Relaxed structures from a DFT study of interstitial Mn in TiO2 (I41/amd)

They can include metastable forms and reference structures, such as a clean host or a free molecule. Learned potentials proposed many of the starting structures, and made any amorphous part.

A periodic cell (MnO48Ti24, charge +3, atomic moments summing to 3.8 μB), relaxed in r2SCAN:
73
Lattice="0 0 9.58 -7.5551 7.5551 0 -9.4438 -1.8888 4.79" pbc="T T T"
Ti -3.729 2.879 1.186
Ti -7.428 6.732 1.193
O -9.448 6.503 1.5
O -5.627 2.842 1.587
O -7.56 2.761 3.145
O -7.561 6.65 3.139
O -11.327 6.657 3.144
O -3.774 2.83 3.178
Ti -5.687 -0.941 3.598
Ti -9.433 2.742 3.573
Ti -5.649 2.818 3.595
Ti -9.461 6.687 3.574
O -9.454 0.918 3.963
O -5.654 0.938 3.994
O -1.872 0.957 3.962
O -13.164 4.724 3.987
O -9.43 4.715 3.954
O -5.7 4.709 3.985
O -9.443 2.824 5.527
O -9.474 6.61 5.528
O -5.648 -0.95 5.577
O -9.47 -0.919 5.582
O -13.196 2.85 5.562
O -5.713 2.832 5.574
Ti -9.441 4.715 5.819
Ti -5.666 0.941 5.978
Ti -1.912 0.914 5.989
Ti -9.423 0.961 5.991
Ti -13.19 4.739 5.961
Ti -5.697 4.696 5.958
O -7.556 0.937 6.38
O -11.317 0.98 6.389
O -3.781 0.972 6.38
O -15.067 4.718 6.357
O -11.26 4.722 6.431
O -7.631 4.724 6.433
O -5.666 0.93 7.959
O -1.898 0.868 7.96
O -9.435 0.983 7.961
O -13.239 4.71 7.958
O -5.647 4.721 7.954
Ti -11.327 0.973 8.35
Ti -11.385 4.736 8.332
Ti -7.501 4.696 8.335
Ti -7.546 0.925 8.357
Ti -3.787 0.954 8.356
Ti -15.123 4.712 8.384
O -9.442 4.718 8.352
O -7.55 -0.957 8.78
O -11.389 2.838 8.81
O -7.475 2.824 8.809
O -3.765 2.835 8.777
O -11.406 6.608 8.811
O -7.49 6.595 8.814
O -11.321 0.909 10.372
O -7.586 0.902 10.371
O -3.762 0.98 10.374
O -15.167 4.698 10.353
O -11.302 4.721 10.45
Mn -9.446 4.72 10.448
O -7.59 4.714 10.45
Ti -7.606 -0.999 10.764
Ti -11.463 2.704 10.769
Ti -7.42 2.692 10.772
Ti -11.473 6.745 10.77
O -13.267 2.839 11.144
O -9.443 2.936 11.082
O -9.464 -0.965 11.179
O -5.71 -0.951 11.166
O -11.327 2.778 12.716
O -7.558 -0.968 12.76
Ti -9.452 -0.987 13.139
Ti -13.21 2.833 13.175

A periodic cell (MnO48Ti24, charge +1, atomic moments summing to 2 μB), relaxed in r2SCAN:
73
Lattice="0 0 9.58 -7.5551 7.5551 0 -9.4438 -1.8888 4.79" pbc="T T T"
Ti -3.756 2.852 1.188
Ti -7.479 6.684 1.208
O -9.45 6.491 1.527
O -5.636 2.825 1.601
O -7.56 2.794 3.166
O -3.772 2.827 3.186
O -11.327 6.619 3.168
O -7.571 6.625 3.164
Ti -5.68 -0.949 3.598
Ti -9.434 2.777 3.606
Ti -5.654 2.822 3.598
Ti -9.454 6.654 3.608
O -9.451 0.934 3.973
O -5.659 0.94 3.996
O -1.883 0.944 3.974
O -13.192 4.722 3.985
O -9.43 4.718 3.999
O -5.688 4.712 3.984
O -9.475 -0.928 5.577
O -5.659 -0.946 5.575
O -13.221 2.842 5.57
O -9.44 2.824 5.556
O -5.698 2.827 5.574
O -9.464 6.611 5.559
Ti -9.441 4.718 5.902
Ti -9.437 0.939 5.99
Ti -5.667 0.94 5.981
Ti -1.902 0.943 5.99
Ti -13.214 4.726 5.971
Ti -5.672 4.707 5.974
O -7.557 0.935 6.385
O -11.323 0.975 6.39
O -3.782 0.96 6.383
O -15.09 4.743 6.374
O -11.302 4.723 6.381
O -7.589 4.726 6.384
O -13.255 4.7 7.949
O -9.44 0.944 7.962
O -5.669 0.936 7.966
O -1.898 0.921 7.961
O -5.635 4.729 7.951
O -9.443 4.711 8.156
Ti -11.37 4.725 8.326
Ti -7.514 4.704 8.329
Ti -7.547 0.933 8.366
Ti -3.779 0.939 8.368
Ti -11.329 0.968 8.361
Ti -15.112 4.712 8.386
O -7.558 -0.955 8.788
O -11.338 2.828 8.792
O -7.528 2.82 8.794
O -3.766 2.834 8.784
O -11.356 6.612 8.793
O -7.551 6.604 8.797
Mn -9.452 4.723 10.225
O -11.312 0.919 10.366
O -7.583 0.917 10.371
O -3.759 0.966 10.369
O -15.122 4.704 10.361
O -11.37 4.718 10.414
O -7.534 4.718 10.415
Ti -7.58 -0.975 10.77
Ti -7.467 2.74 10.781
Ti -11.41 2.756 10.786
Ti -11.424 6.692 10.784
O -9.436 2.95 11.104
O -9.457 -0.968 11.181
O -5.703 -0.927 11.184
O -13.245 2.806 11.163
O -11.316 2.82 12.741
O -7.562 -0.965 12.771
Ti -9.445 -0.981 13.149
Ti -13.215 2.826 13.176

A periodic cell (MnO48Ti24, charge +7), relaxed in r2SCAN:
73
Lattice="0 0 9.58 -7.5551 7.5551 0 -9.4438 -1.8888 4.79" pbc="T T T"
Ti -7.357 6.76 1.148
Ti -3.683 2.878 1.186
O -9.444 6.32 1.394
O -5.598 2.832 1.565
O -7.582 2.732 3.092
O -11.299 6.682 3.089
O -7.608 6.656 3.075
O -3.765 2.857 3.18
Ti -5.707 -0.941 3.589
Ti -9.406 2.709 3.622
Ti -5.625 2.799 3.579
Ti -9.48 6.702 3.62
O -9.424 0.884 3.934
O -1.876 0.969 3.934
O -9.431 4.707 3.919
O -5.658 0.929 3.962
O -13.089 4.719 3.976
O -5.757 4.695 3.966
O -13.147 2.849 5.541
O -9.421 2.803 5.508
O -9.479 6.606 5.507
O -5.603 -0.958 5.556
O -9.545 -0.932 5.565
O -5.732 2.817 5.555
Ti -9.438 4.703 5.746
Ti -13.167 4.741 5.906
Ti -5.702 4.668 5.898
Ti -9.4 0.93 6.003
Ti -5.658 0.931 5.973
Ti -1.92 0.921 5.998
O -15.043 4.73 6.322
O -7.546 0.878 6.371
O -11.297 0.987 6.388
O -3.779 0.992 6.373
O -11.2 4.717 6.515
O -7.679 4.699 6.513
O -1.9 0.813 7.955
O -5.66 0.929 7.965
O -9.421 1.007 7.957
O -13.3 4.673 7.958
O -5.572 4.712 7.951
Ti -7.537 0.895 8.342
Ti -11.305 0.968 8.33
Ti -3.781 0.965 8.343
Ti -11.562 4.734 8.335
Ti -7.312 4.677 8.327
Ti -15.2 4.697 8.387
O -9.438 4.706 8.711
O -7.581 -0.974 8.755
O -7.443 2.842 8.821
O -3.708 2.829 8.755
O -11.396 2.867 8.816
O -7.466 6.54 8.818
O -11.447 6.571 8.819
O -15.226 4.674 10.326
O -11.266 0.901 10.359
O -7.613 0.875 10.36
O -3.727 0.983 10.364
Mn -9.425 4.711 10.352
O -11.195 4.718 10.554
O -7.671 4.701 10.569
Ti -7.347 2.625 10.748
Ti -11.52 2.657 10.727
Ti -7.639 -1.026 10.756
Ti -3.989 -0.774 10.752
O -9.436 3.099 10.975
O -5.735 -0.979 11.14
O -13.278 2.845 11.107
O -9.474 -0.982 11.175
O -11.27 2.744 12.655
O -7.557 -1.019 12.758
Ti -9.464 -0.997 13.115
Ti -13.125 2.827 13.184

A periodic cell (MnO48Ti24, charge +7, atomic moments summing to 3.6 μB), relaxed in r2SCAN:
73
Lattice="0 0 9.58 -7.5551 7.5551 0 -9.4438 -1.8888 4.79" pbc="T T T"
Ti -3.708 2.86 1.166
Ti -7.377 6.73 1.162
O -9.449 6.327 1.406
O -5.604 2.844 1.585
O -7.584 2.74 3.112
O -11.309 6.692 3.114
O -7.6 6.693 3.103
O -3.798 2.795 3.224
Ti -5.668 -0.994 3.587
Ti -9.435 2.733 3.627
Ti -5.696 2.872 3.594
Ti -9.465 6.691 3.625
O -5.637 0.943 3.94
O -9.442 4.716 3.931
O -9.427 0.903 3.974
O -1.914 0.975 3.961
O -13.128 4.71 3.976
O -5.748 4.723 3.974
O -9.423 2.815 5.518
O -9.482 6.622 5.514
O -9.54 -0.933 5.586
O -5.591 -0.943 5.558
O -13.133 2.849 5.559
O -5.759 2.829 5.563
Ti -9.445 4.717 5.777
Ti -5.663 0.943 5.929
Ti -13.173 4.726 5.937
Ti -5.721 4.712 5.943
Ti -9.419 0.93 5.979
Ti -1.91 0.948 5.989
O -15.05 4.728 6.335
O -7.525 0.874 6.416
O -11.316 0.999 6.403
O -3.805 1.001 6.419
O -11.211 4.724 6.512
O -7.684 4.726 6.513
O -1.867 0.858 7.962
O -9.458 1.021 7.961
O -13.302 4.696 7.952
O -5.589 4.738 7.952
O -5.664 0.949 8.11
Ti -7.666 0.93 8.391
Ti -11.331 0.971 8.355
Ti -3.656 0.955 8.389
Ti -15.192 4.741 8.393
Ti -11.555 4.73 8.359
Ti -7.335 4.71 8.361
O -9.448 4.706 8.647
O -7.512 -0.938 8.78
O -11.469 2.839 8.791
O -7.368 2.805 8.778
O -3.82 2.817 8.782
O -11.514 6.632 8.775
O -7.442 6.591 8.8
O -15.205 4.697 10.34
Mn -9.445 4.712 10.335
O -11.242 0.923 10.374
O -7.694 0.916 10.391
O -3.633 0.962 10.4
O -11.294 4.726 10.43
O -7.598 4.702 10.43
Ti -11.519 2.702 10.746
Ti -11.523 6.743 10.747
Ti -7.623 -0.984 10.762
Ti -7.362 2.687 10.754
O -9.443 3.099 10.986
O -13.288 2.828 11.127
O -9.467 -1.004 11.185
O -5.723 -0.961 11.153
O -11.295 2.737 12.679
O -7.533 -0.927 12.778
Ti -9.422 -0.981 13.141
Ti -13.146 2.812 13.186

A periodic cell (MnO48Ti24, charge +2, atomic moments summing to 2.9 μB), relaxed in r2SCAN:
73
Lattice="0 0 9.58 -7.5551 7.5551 0 -9.4438 -1.8888 4.79" pbc="T T T"
Ti -3.733 2.869 1.191
Ti -7.445 6.709 1.209
O -9.453 6.464 1.522
O -5.632 2.831 1.594
O -7.557 2.764 3.157
O -3.772 2.836 3.185
O -11.333 6.66 3.157
O -7.569 6.657 3.152
Ti -5.689 -0.946 3.605
Ti -9.436 2.784 3.584
Ti -5.649 2.823 3.603
Ti -9.457 6.648 3.584
O -9.443 0.93 3.976
O -5.658 0.939 4
O -1.883 0.946 3.975
O -13.166 4.722 3.983
O -9.435 4.716 3.991
O -5.706 4.711 3.982
O -9.44 2.829 5.546
O -9.47 6.606 5.546
O -9.488 -0.923 5.586
O -5.665 -0.949 5.576
O -13.22 2.843 5.566
O -5.691 2.829 5.574
Ti -9.442 4.716 5.897
Ti -5.667 0.94 5.983
Ti -1.908 0.917 5.985
Ti -9.426 0.959 5.986
Ti -13.186 4.731 5.973
Ti -5.7 4.702 5.97
O -7.556 0.938 6.385
O -11.32 0.984 6.394
O -3.781 0.963 6.386
O -15.088 4.727 6.361
O -11.3 4.718 6.385
O -7.59 4.728 6.386
O -13.259 4.702 7.946
O -5.628 4.718 7.944
O -5.666 0.932 7.967
O -1.897 0.899 7.96
O -9.436 0.958 7.961
O -9.442 4.714 8.161
Ti -11.371 4.726 8.34
Ti -7.516 4.708 8.34
Ti -7.551 0.932 8.366
Ti -3.782 0.948 8.366
Ti -11.324 0.959 8.363
Ti -15.11 4.712 8.388
O -7.554 -0.952 8.789
O -11.347 2.827 8.809
O -7.511 2.821 8.808
O -3.762 2.83 8.789
O -11.368 6.613 8.81
O -7.531 6.606 8.811
Mn -9.449 4.72 10.225
O -11.305 0.914 10.375
O -7.597 0.913 10.379
O -3.749 0.968 10.382
O -15.133 4.703 10.356
O -11.333 4.718 10.431
O -7.564 4.717 10.429
Ti -7.602 -0.989 10.768
Ti -11.445 2.726 10.785
Ti -7.436 2.718 10.785
Ti -11.457 6.718 10.786
O -13.247 2.831 11.149
O -9.438 2.974 11.101
O -9.46 -0.973 11.182
O -5.706 -0.941 11.172
O -11.319 2.77 12.729
O -7.562 -0.968 12.764
Ti -9.455 -0.971 13.152
Ti -13.223 2.834 13.18

A periodic cell (MnO48Ti24, charge +4, atomic moments summing to 2.9 μB), relaxed in r2SCAN:
73
Lattice="0 0 9.58 -7.5551 7.5551 0 -9.4438 -1.8888 4.79" pbc="T T T"
Ti -3.723 2.887 1.19
Ti -7.392 6.742 1.175
O -9.443 6.476 1.428
O -5.621 2.851 1.584
O -7.571 2.736 3.124
O -11.316 6.684 3.122
O -7.568 6.664 3.112
O -3.778 2.841 3.18
Ti -5.69 -0.936 3.594
Ti -9.425 2.703 3.556
Ti -5.646 2.813 3.59
Ti -9.468 6.724 3.557
O -9.462 0.894 3.943
O -1.866 0.98 3.943
O -9.431 4.715 3.858
O -5.655 0.938 3.991
O -13.126 4.728 3.997
O -5.737 4.706 3.994
O -9.437 2.819 5.477
O -9.477 6.614 5.479
O -5.61 -0.951 5.579
O -9.48 -0.917 5.579
O -5.749 2.834 5.575
O -13.159 2.861 5.562
Ti -9.443 4.715 5.708
Ti -5.666 0.942 5.98
Ti -1.915 0.923 5.985
Ti -9.42 0.953 5.986
Ti -13.159 4.745 5.959
Ti -5.727 4.691 5.956
O -7.558 0.915 6.372
O -11.312 0.988 6.385
O -3.779 0.995 6.374
O -15.037 4.724 6.351
O -11.175 4.725 6.511
O -7.719 4.715 6.513
O -1.903 0.84 7.952
O -5.666 0.929 7.953
O -9.431 1.008 7.953
O -13.248 4.703 7.975
O -5.638 4.731 7.971
Ti -11.32 0.986 8.339
Ti -7.544 0.912 8.351
Ti -3.788 0.968 8.35
Ti -15.154 4.709 8.386
Ti -11.452 4.747 8.382
Ti -7.432 4.684 8.384
O -9.443 4.72 8.699
O -7.55 -0.967 8.778
O -11.418 2.846 8.814
O -7.445 2.815 8.812
O -3.768 2.845 8.775
O -11.438 6.617 8.814
O -7.462 6.587 8.819
O -11.311 0.908 10.368
O -7.597 0.888 10.368
O -3.751 0.994 10.371
O -15.207 4.686 10.353
O -11.298 4.726 10.489
Mn -9.445 4.72 10.48
O -7.591 4.71 10.489
Ti -7.612 -1.007 10.768
Ti -3.935 -0.788 10.76
Ti -11.498 2.694 10.751
Ti -7.404 2.67 10.762
O -9.447 2.961 11.011
O -13.297 2.835 11.137
O -9.469 -0.97 11.176
O -5.717 -0.96 11.163
O -11.32 2.765 12.689
O -7.554 -0.98 12.762
Ti -9.459 -1.001 13.128
Ti -13.177 2.836 13.178

A periodic cell (MnO48Ti24, charge +6, atomic moments summing to 1.1 μB), relaxed in r2SCAN:
73
Lattice="0 0 9.58 -7.5551 7.5551 0 -9.4438 -1.8888 4.79" pbc="T T T"
Ti -3.702 2.867 1.173
Ti -7.372 6.727 1.16
O -9.452 6.338 1.419
O -5.6 2.852 1.592
O -7.585 2.733 3.119
O -11.306 6.704 3.122
O -7.601 6.68 3.106
O -3.777 2.82 3.23
Ti -5.702 -0.954 3.59
Ti -9.422 2.723 3.631
Ti -5.668 2.833 3.599
Ti -9.474 6.691 3.625
O -1.901 0.978 3.93
O -9.435 4.715 3.925
O -9.45 0.897 3.962
O -5.638 0.941 3.951
O -13.113 4.722 3.988
O -5.744 4.714 3.978
O -9.435 2.815 5.521
O -9.478 6.624 5.515
O -9.547 -0.937 5.585
O -5.604 -0.943 5.562
O -5.762 2.829 5.565
O -13.14 2.853 5.562
Ti -9.441 4.715 5.769
Ti -13.166 4.744 5.934
Ti -5.719 4.691 5.936
Ti -9.417 0.925 5.995
Ti -5.667 0.939 6.003
Ti -1.917 0.945 6.009
O -15.045 4.729 6.337
O -7.556 0.889 6.372
O -11.314 0.994 6.406
O -3.781 1.018 6.369
O -11.204 4.733 6.512
O -7.69 4.716 6.516
O -5.664 0.929 7.957
O -1.906 0.852 7.955
O -9.424 0.999 7.966
O -13.297 4.704 7.971
O -5.589 4.731 7.964
Ti -7.542 0.926 8.356
Ti -11.289 0.991 8.351
Ti -3.786 0.966 8.351
Ti -15.193 4.735 8.402
Ti -11.544 4.75 8.362
Ti -7.343 4.694 8.367
O -9.448 4.709 8.671
O -7.565 -0.953 8.782
O -11.43 2.849 8.791
O -7.443 2.827 8.803
O -3.756 2.834 8.785
O -11.435 6.609 8.801
O -7.47 6.584 8.803
O -15.215 4.692 10.347
O -11.243 0.922 10.368
O -7.617 0.908 10.376
O -3.711 0.973 10.381
O -11.297 4.718 10.446
Mn -9.446 4.711 10.361
O -7.593 4.711 10.448
Ti -11.517 2.7 10.747
Ti -11.524 6.749 10.742
Ti -7.63 -0.992 10.765
Ti -7.365 2.682 10.756
O -9.438 3.085 10.998
O -13.289 2.824 11.123
O -9.47 -0.981 11.185
O -5.727 -0.973 11.158
O -11.291 2.758 12.676
O -7.554 -0.96 12.776
Ti -9.472 -0.988 13.138
Ti -13.139 2.824 13.191

A periodic cell (MnO48Ti24, charge +6, atomic moments summing to 2.8 μB), relaxed in r2SCAN:
73
Lattice="0 0 9.58 -7.5551 7.5551 0 -9.4438 -1.8888 4.79" pbc="T T T"
Ti -3.702 2.866 1.119
Ti -7.386 6.732 1.164
O -9.454 6.319 1.407
O -5.58 2.867 1.625
O -7.61 2.741 3.098
O -11.306 6.65 3.096
O -7.612 6.668 3.099
O -3.787 2.82 3.355
Ti -5.679 -0.929 3.589
Ti -9.449 2.731 3.63
Ti -5.78 2.813 3.644
Ti -9.492 6.703 3.62
O -1.952 0.989 3.948
O -9.445 4.719 3.933
O -9.466 0.904 3.972
O -5.562 0.961 3.961
O -13.13 4.731 3.981
O -5.689 4.707 3.981
O -9.433 2.818 5.518
O -9.473 6.63 5.512
O -9.567 -0.936 5.584
O -5.596 -0.938 5.556
O -5.853 2.832 5.589
O -13.152 2.866 5.564
Ti -9.45 4.723 5.771
Ti -5.725 4.705 5.94
Ti -13.18 4.755 5.935
Ti -9.42 0.924 5.977
Ti -5.657 0.942 5.995
Ti -1.908 0.95 6.005
O -15.057 4.743 6.337
O -7.56 0.859 6.363
O -11.333 0.996 6.435
O -3.771 1.051 6.378
O -11.209 4.729 6.512
O -7.698 4.734 6.519
O -5.649 0.917 7.947
O -1.895 0.846 7.955
O -9.399 1.027 7.965
O -13.306 4.734 7.957
O -5.588 4.737 7.962
Ti -7.515 0.914 8.345
Ti -3.761 0.939 8.345
Ti -11.209 0.965 8.375
Ti -15.207 4.732 8.397
Ti -11.555 4.734 8.36
Ti -7.344 4.7 8.364
O -9.449 4.683 8.643
O -7.566 -0.958 8.786
O -11.5 2.826 8.781
O -7.41 2.824 8.795
O -3.744 2.836 8.793
O -11.424 6.604 8.794
O -7.459 6.586 8.802
O -15.227 4.688 10.347
Mn -9.444 4.7 10.333
O -11.168 0.929 10.388
O -7.587 0.906 10.367
O -3.724 0.969 10.389
O -11.296 4.701 10.43
O -7.593 4.708 10.438
Ti -11.526 2.694 10.74
Ti -7.337 2.684 10.734
Ti -7.623 -0.988 10.773
Ti -11.52 6.738 10.752
O -9.434 3.084 10.98
O -5.723 -0.998 11.148
O -13.295 2.794 11.13
O -9.46 -0.983 11.186
O -11.298 2.777 12.67
O -7.543 -0.926 12.775
Ti -9.441 -0.992 13.132
Ti -13.147 2.857 13.192

A periodic cell (MnO48Ti24, charge +3, atomic moments summing to 3.8 μB), relaxed in r2SCAN:
73
Lattice="0 0 9.58 -7.5551 7.5551 0 -9.4438 -1.8888 4.79" pbc="T T T"
Ti -3.77 2.841 1.162
Ti -7.582 6.658 1.15
O -5.69 2.815 1.618
O -9.446 6.677 1.619
O -3.748 2.842 3.173
O -11.383 6.611 3.175
O -7.562 2.96 3.275
O -7.567 6.516 3.27
Ti -5.727 -0.977 3.575
Ti -9.567 2.719 3.58
Ti -5.541 2.709 3.573
Ti -9.59 6.759 3.569
O -9.413 4.741 3.905
Mn -7.564 4.74 3.879
O -5.716 4.738 3.915
O -9.432 0.925 3.963
O -5.688 0.923 3.967
O -1.878 0.993 3.972
O -13.257 4.719 3.984
O -9.511 2.857 5.53
O -5.621 2.852 5.533
O -9.524 6.623 5.535
O -9.455 -0.927 5.565
O -5.705 -0.933 5.563
O -13.284 2.844 5.561
Ti -13.267 4.736 5.948
Ti -9.452 0.962 5.982
Ti -5.675 0.953 5.986
Ti -1.908 0.967 5.982
Ti -9.542 4.748 6.021
Ti -5.596 4.732 6.018
O -7.567 4.746 6.189
O -11.34 0.982 6.37
O -7.563 1.022 6.371
O -3.79 0.972 6.378
O -11.378 4.744 6.372
O -15.144 4.779 6.412
O -9.439 0.951 7.947
O -9.431 4.736 7.924
O -5.7 4.726 7.925
O -5.674 0.944 7.955
O -1.899 0.951 7.957
O -13.203 4.713 7.975
Ti -7.548 0.995 8.345
Ti -11.294 1.008 8.366
Ti -3.787 0.961 8.358
Ti -7.567 4.744 8.367
Ti -11.336 4.76 8.392
Ti -15.001 4.869 8.374
O -7.562 -0.892 8.755
O -3.787 2.848 8.767
O -11.291 2.865 8.774
O -7.546 2.862 8.777
O -11.322 6.628 8.769
O -7.558 6.616 8.779
O -15.072 4.736 10.327
O -7.579 4.743 10.332
O -11.337 0.967 10.352
O -7.58 0.963 10.356
O -3.797 0.963 10.352
O -11.321 4.746 10.352
Ti -7.547 2.825 10.723
Ti -11.307 2.85 10.743
Ti -11.359 6.64 10.745
Ti -7.569 -0.923 10.775
O -9.46 -0.961 11.16
O -5.679 -0.923 11.162
O -9.43 2.822 11.199
O -13.203 2.853 11.16
O -7.579 -0.953 12.738
O -11.371 2.853 12.763
Ti -9.473 -0.958 13.131
Ti -13.242 2.827 13.175

A periodic cell (MnO48Ti24, charge +2, atomic moments summing to 2.9 μB), relaxed in r2SCAN:
73
Lattice="0 0 9.58 -7.5551 7.5551 0 -9.4438 -1.8888 4.79" pbc="T T T"
Ti -3.779 2.82 1.198
Ti -7.576 6.677 1.189
O -5.682 2.803 1.633
O -9.444 6.632 1.634
O -3.745 2.809 3.19
O -11.37 6.587 3.194
O -7.559 2.879 3.282
O -7.566 6.522 3.282
Ti -5.699 -0.985 3.605
Ti -9.536 2.722 3.599
Ti -5.567 2.712 3.597
Ti -9.556 6.71 3.6
O -9.439 4.713 3.942
Mn -7.556 4.7 3.916
O -5.671 4.705 3.94
O -9.445 0.905 4.008
O -5.67 0.897 4.012
O -1.88 0.963 4.008
O -13.254 4.694 4.014
O -5.686 -0.966 5.597
O -9.437 -0.941 5.612
O -13.263 2.814 5.593
O -9.483 2.833 5.572
O -5.62 2.822 5.577
O -9.512 6.599 5.577
Ti -5.67 0.923 6.014
Ti -1.905 0.943 6.014
Ti -9.456 0.971 6.022
Ti -13.259 4.711 5.983
Ti -9.529 4.728 6.053
O -7.557 4.714 6.07
Ti -5.624 4.688 6.068
O -3.782 0.938 6.412
O -11.334 0.952 6.397
O -7.552 0.972 6.41
O -15.131 4.716 6.43
O -11.36 4.694 6.407
O -9.391 4.707 7.948
O -9.436 0.937 7.983
O -5.667 0.909 7.992
O -1.894 0.938 7.989
O -13.191 4.719 7.999
O -5.733 4.698 7.96
Ti -7.547 0.929 8.374
Ti -3.783 0.933 8.392
Ti -11.311 0.965 8.392
Ti -11.341 4.724 8.416
Ti -15.023 4.799 8.394
Ti -7.565 4.711 8.517
O -7.564 -0.934 8.801
O -11.301 2.836 8.803
O -7.547 2.812 8.824
O -3.8 2.82 8.795
O -11.296 6.598 8.797
O -7.565 6.603 8.825
O -11.333 0.94 10.384
O -7.579 0.913 10.405
O -3.788 0.932 10.379
O -15.072 4.695 10.366
O -11.321 4.714 10.38
O -7.574 4.71 10.397
Ti -7.561 -0.996 10.809
Ti -7.551 2.739 10.762
Ti -11.323 2.822 10.779
Ti -11.351 6.612 10.776
O -9.455 -0.99 11.197
O -5.676 -0.955 11.191
O -13.205 2.831 11.208
O -9.436 2.81 11.216
O -7.573 -0.981 12.774
O -11.369 2.816 12.79
Ti -9.46 -0.958 13.167
Ti -13.223 2.806 13.201

A periodic cell (MnO96Ti48, charge +3, atomic moments summing to 3.8 μB), relaxed in r2SCAN:
145
Lattice="0 -7.5551 9.58 0 7.5551 9.58 -11.3326 -7.5551 0" pbc="T T T"
O -3.743 -2.832 0.865
Ti -11.197 -8.364 1.195
Ti -7.615 -4.722 1.178
O -1.891 -1.043 1.486
O -5.708 -4.721 1.587
O -3.771 -4.78 3.147
O -3.771 -0.882 3.147
O -0.01 -0.884 3.146
O -7.563 -4.71 3.184
Ti -9.424 -8.496 3.606
Ti -9.452 -4.723 3.601
Ti -5.69 -4.724 3.608
Ti -1.891 -0.921 3.61
O -1.891 -2.832 3.929
O -9.44 -6.606 3.992
O -5.675 -6.614 3.993
O -5.625 -2.832 3.975
O -1.89 0.959 3.979
O -1.89 -4.719 5.535
O -1.89 -0.945 5.535
O -9.44 -8.499 5.564
O -9.474 -4.719 5.586
O -5.675 -4.72 5.565
O -5.675 -0.944 5.564
O -1.891 2.83 5.6
Ti -9.461 -10.387 5.961
Ti -9.436 -6.605 5.978
Ti -5.681 -6.616 5.98
Ti -9.39 -2.833 5.968
Ti -5.65 -2.832 5.961
Ti -1.889 -2.832 5.952
Ti -1.892 0.965 5.993
O -7.558 -6.612 6.377
O -3.778 -6.584 6.386
O -7.548 -2.833 6.364
O -3.77 -2.833 6.36
O -0.01 -2.833 6.36
O -3.779 0.918 6.386
O -0.005 0.918 6.385
O -0.036 4.722 6.435
O -9.459 -10.386 7.943
O -5.654 -2.829 7.943
O -1.89 -2.831 7.93
O -1.891 -6.654 7.966
O -9.443 -6.61 7.962
O -5.672 -6.606 7.963
O -9.405 -2.831 7.965
O -5.672 0.945 7.963
O -1.891 0.994 7.965
Ti -11.328 -6.62 8.344
Ti -3.788 -6.597 8.344
Ti -11.255 -2.831 8.316
Ti -3.77 -2.83 8.342
Ti -0.01 -2.832 8.344
Ti -3.787 0.937 8.344
O -1.89 4.724 8.259
Ti -7.597 -10.386 8.384
Ti -7.559 -6.608 8.376
Ti -7.517 -2.83 8.384
Ti -7.559 0.947 8.376
O -7.577 -8.498 8.78
O -3.857 -8.5 8.808
O -11.258 -4.717 8.807
O -7.538 -4.719 8.779
O -3.771 -4.718 8.774
O -0.011 -4.719 8.775
O -11.258 -0.945 8.807
O -7.538 -0.943 8.78
O -3.77 -0.944 8.774
O -0.012 -0.944 8.774
O -3.857 2.838 8.808
O -11.33 -10.387 10.344
O -3.781 -2.831 10.343
O -7.584 -10.387 10.359
O -7.555 -6.609 10.361
O -3.756 -6.575 10.372
O -0.025 -6.575 10.371
O -7.528 -2.831 10.359
O -7.556 0.946 10.361
O -3.757 0.912 10.371
O -0.023 0.911 10.37
O -0.037 4.724 10.445
Mn -1.89 4.723 10.455
Ti -7.615 -8.496 10.758
Ti -3.917 -8.364 10.776
Ti -11.196 -4.854 10.774
Ti -7.497 -4.722 10.757
Ti -3.768 -4.681 10.775
Ti -0.013 -4.681 10.775
Ti -3.768 -0.982 10.774
Ti -0.013 -0.982 10.775
Ti -7.497 -0.942 10.758
Ti -3.917 2.701 10.776
O -1.89 2.934 11.066
O -9.463 -12.282 11.183
O -9.463 -8.493 11.183
O -5.707 -8.499 11.167
O -9.405 -4.723 11.166
O -5.65 -4.727 11.182
O -1.89 -4.69 11.188
O -1.891 -0.973 11.188
O -9.406 -0.943 11.166
O -5.651 -0.938 11.182
O -0.01 2.778 12.725
O -7.563 -8.507 12.764
O -7.55 -4.709 12.763
O -3.773 -4.697 12.763
O -0.007 -4.696 12.763
O -7.55 -0.953 12.763
O -3.773 -0.966 12.762
O -0.008 -0.965 12.762
Ti -9.453 -8.495 13.181
Ti -5.692 -8.494 13.188
Ti -9.423 -4.723 13.185
Ti -5.66 -4.723 13.181
Ti -1.89 -4.737 13.168
Ti -5.662 -0.941 13.181
Ti -1.891 -0.926 13.168
Ti -1.891 2.813 13.19
O -9.438 -10.387 13.585
O -9.441 -6.613 13.571
O -5.675 -6.605 13.572
O -9.489 -2.832 13.554
O -5.675 -2.832 13.585
O -1.89 -2.832 13.633
O -1.891 0.932 13.559
O -9.439 -4.72 15.144
O -9.475 -8.501 15.166
O -5.639 -4.719 15.166
O -5.639 -0.946 15.167
O -1.891 -0.939 15.18
Ti -5.722 -2.833 15.548
Ti -1.89 -2.832 15.524
Ti -9.435 -6.614 15.559
Ti -5.68 -6.605 15.56
Ti -1.891 0.925 15.574
O -7.565 -2.833 15.944
O -7.558 -6.611 15.957
O -3.746 -2.832 16.015
O -0.005 0.971 15.966
O -9.443 -6.605 17.542
O -5.708 -2.831 17.546
Ti -11.328 -6.599 17.924
Ti -3.859 -2.831 17.898
O -7.577 -4.719 18.36
